Computed properties of MnAu3 (I4/mmm)

This crystal was modelled from MnPd3 (I4/mmm) by replacing Pd by Au.

How was it computed?
PBEsol: plane-wave DFT (our DFT code), gave the structure
HSE06: hybrid DFT (our DFT code), at the PBEsol geometry
MACE-MPA-0: machine-learned potential, relaxed for itself

Computing times, on virtual CPUs of a shared AMD EPYC server
Method | k-points | One run
PBEsol (our DFT code) | 9×9×9 | 1.8 min on 1 CPU
MS-B86bl (VASP) | 9×9×9 | not given
r2SCAN (our DFT code) | 9×9×9 | 92 s on 1 CPU
HSE06 (our DFT code) | 7×7×7 | 1.9 min on 16 CPUs
MACE-MPA-0 | n/a | under 1 s on 1 CPU
PBEsol+DMFT (w2dynamics) | 8×8×8 | not given
One run is the wall time to compute the 8-atom cell from scratch, at fixed geometry with those k-points, plus any analysis of its bands, orbitals and charges, which differs between methods. DMFT's k-points and times are for primitive cells, which can have fewer atoms, and one run covers its bands and all the iterations of its loop.

The formation energy's elemental references include antiferromagnetic fcc Mn. HSE06 tends to make a metal's bands too wide and its moments too large, so a GGA is often nearer to measurement. The density of states is a broadened average over interpolated bands, and can be 20% or more from the value at the Fermi level itself. Bulk MnAu3 was computed with parallel spins. At its relaxed geometry under PBEsol, the lower of two antiparallel starts ends about 15 meV per magnetic atom lower, so the moment, gap and stability given are not the ground state's.

Where are the atoms?
The crystal is tetragonal (I4/mmm). Its primitive cell in POSCAR format:
MnAu3
1.0
0 -4.0423 0
-4.0423 0 0
2.0212 -2.0212 -8.0216
Mn Au
2 6
Direct
0.1273 0.8727 0.7454
0.8727 0.1273 0.2546
0.5 0 0
0 0.5 0
0.75 0.75 0.5
0.25 0.25 0.5
0.3764 0.6236 0.2473
0.6236 0.3764 0.7527

What does the calculation predict?
Property | PBEsol | HSE06 | MACE-MPA-0
Formation energy (eV/atom) | −0.011 | n/a | −0.061
Spin moment per atom (μB) | 1.08 | 1.16 | n/a
Volume per atom (Å³) | 16.38 | n/a | 17.40
Bulk modulus (GPa) | 158 | n/a | 122
Density of states at E_F (states/eV per atom) | 0.48 | 0.24 | n/a
Shear modulus (GPa) | 35 | n/a | 27

It has no band gap in PBEsol. It has none in HSE06 either. r2SCAN in our DFT code disagrees on the formation energy, giving −0.212 eV/atom. Dynamical mean-field theory (PBEsol+DMFT in w2dynamics; U = 6 eV and J = 0.76 eV on Mn d) describes the paramagnet at 600 K. Such results depend on U and J. The paramagnet is a metal whose carriers scatter strongly off the large moments of Mn, so no mass enhancement is given. It has unscreened d moments of up to 3.9 μB.

What is known of its stability?
At 0 K, PBEsol finds no imaginary vibration at the zone centre.